Relaxed structures: WMoP2I2

Hydrostatic pressure was applied to WMoP2I2. The atoms and the lattice relaxed at each pressure.

WMoP2I2 (Pmc21), unstable to distortion according to a learned potential, relaxed in optB88-vdW (CP2K):
{"group": "Pmc2_1", "cell": {"a": 3.532, "b": 13.185, "c": 6.124}, "sites": [["I", "2a", 0, 0.4147, 0.1737], ["I", "2b", 0.5, 0.0859, 0.3255], ["Mo", "2a", 0, 0.2472, 0.4544], ["P", "2a", 0, 0.1752, 0.8318], ["P", "2b", 0.5, 0.3248, 0.6712], ["W", "2b", 0.5, 0.2524, 0.0434]]}

WMoP2I2 (Pmc21), at 1 GPa, relaxed in r2SCAN+D3(BJ) (VASP):
{"group": "Pmc2_1", "cell": {"a": 3.419, "b": 12.476, "c": 6.161}, "sites": [["I", "2a", 0, 0.4187, 0.1855], ["I", "2b", 0.5, 0.0816, 0.3124], ["Mo", "2a", 0, 0.2438, 0.449], ["P", "2a", 0, 0.1775, 0.8234], ["P", "2b", 0.5, 0.3233, 0.6788], ["W", "2b", 0.5, 0.2557, 0.0509]]}

WMoP2I2 (Pmc21), at 1 GPa, relaxed in rev-vdW-DF2 (VASP):
{"group": "Pmc2_1", "cell": {"a": 3.419, "b": 12.368, "c": 6.133}, "sites": [["I", "2a", 0, 0.4213, 0.1804], ["I", "2b", 0.5, 0.0793, 0.3193], ["Mo", "2a", 0, 0.245, 0.4487], ["P", "2a", 0, 0.1706, 0.8237], ["P", "2b", 0.5, 0.3302, 0.6778], ["W", "2b", 0.5, 0.2547, 0.05]]}

WMoP2I2 (Pmc21), at 1 GPa, relaxed in optB88-vdW (CP2K):
{"group": "Pmc2_1", "cell": {"a": 3.508, "b": 12.92, "c": 6.11}, "sites": [["I", "2a", 0, 0.4179, 0.1742], ["I", "2b", 0.5, 0.083, 0.3253], ["Mo", "2a", 0, 0.247, 0.4533], ["P", "2a", 0, 0.1731, 0.8308], ["P", "2b", 0.5, 0.3272, 0.672], ["W", "2b", 0.5, 0.2529, 0.0445]]}

WMoP2I2 (Pmc21), at 2 GPa, relaxed in r2SCAN+D3(BJ) (VASP):
{"group": "Pmc2_1", "cell": {"a": 3.406, "b": 12.307, "c": 6.141}, "sites": [["I", "2a", 0, 0.4208, 0.1845], ["I", "2b", 0.5, 0.0795, 0.3136], ["Mo", "2a", 0, 0.2439, 0.4486], ["P", "2a", 0, 0.1755, 0.8231], ["P", "2b", 0.5, 0.3253, 0.679], ["W", "2b", 0.5, 0.2557, 0.0512]]}

WMoP2I2 (Pmc21), at 2 GPa, relaxed in rev-vdW-DF2 (VASP):
{"group": "Pmc2_1", "cell": {"a": 3.402, "b": 12.232, "c": 6.114}, "sites": [["I", "2a", 0, 0.423, 0.1801], ["I", "2b", 0.5, 0.0775, 0.3198], ["Mo", "2a", 0, 0.2449, 0.4483], ["P", "2a", 0, 0.1687, 0.8232], ["P", "2b", 0.5, 0.3319, 0.6782], ["W", "2b", 0.5, 0.2548, 0.0504]]}

WMoP2I2 (Pmc21), at 2 GPa, relaxed in optB88-vdW (CP2K):
{"group": "Pmc2_1", "cell": {"a": 3.487, "b": 12.728, "c": 6.095}, "sites": [["I", "2a", 0, 0.4201, 0.1743], ["I", "2b", 0.5, 0.0807, 0.3252], ["Mo", "2a", 0, 0.2467, 0.4525], ["P", "2a", 0, 0.1713, 0.8299], ["P", "2b", 0.5, 0.3291, 0.6727], ["W", "2b", 0.5, 0.2532, 0.0455]]}

WMoP2I2 (Pmc21), at 4 GPa, relaxed in r2SCAN+D3(BJ) (VASP):
{"group": "Pmc2_1", "cell": {"a": 3.379, "b": 12.062, "c": 6.098}, "sites": [["I", "2a", 0, 0.4239, 0.1822], ["I", "2b", 0.5, 0.0764, 0.3164], ["Mo", "2a", 0, 0.2442, 0.448], ["P", "2a", 0, 0.1716, 0.8225], ["P", "2b", 0.5, 0.3293, 0.6793], ["W", "2b", 0.5, 0.2554, 0.0516]]}

WMoP2I2 (Pmc21), at 4 GPa, relaxed in rev-vdW-DF2 (VASP):
{"group": "Pmc2_1", "cell": {"a": 3.371, "b": 12.043, "c": 6.081}, "sites": [["I", "2a", 0, 0.4255, 0.1795], ["I", "2b", 0.5, 0.075, 0.3208], ["Mo", "2a", 0, 0.2448, 0.4477], ["P", "2a", 0, 0.1659, 0.822], ["P", "2b", 0.5, 0.3346, 0.6791], ["W", "2b", 0.5, 0.2548, 0.051]]}

WMoP2I2 (Pmc21), at 4 GPa, relaxed in optB88-vdW (CP2K):
{"group": "Pmc2_1", "cell": {"a": 3.451, "b": 12.453, "c": 6.07}, "sites": [["I", "2a", 0, 0.4233, 0.1748], ["I", "2b", 0.5, 0.0774, 0.3249], ["Mo", "2a", 0, 0.2462, 0.451], ["P", "2a", 0, 0.1688, 0.8282], ["P", "2b", 0.5, 0.3319, 0.674], ["W", "2b", 0.5, 0.2536, 0.047]]}
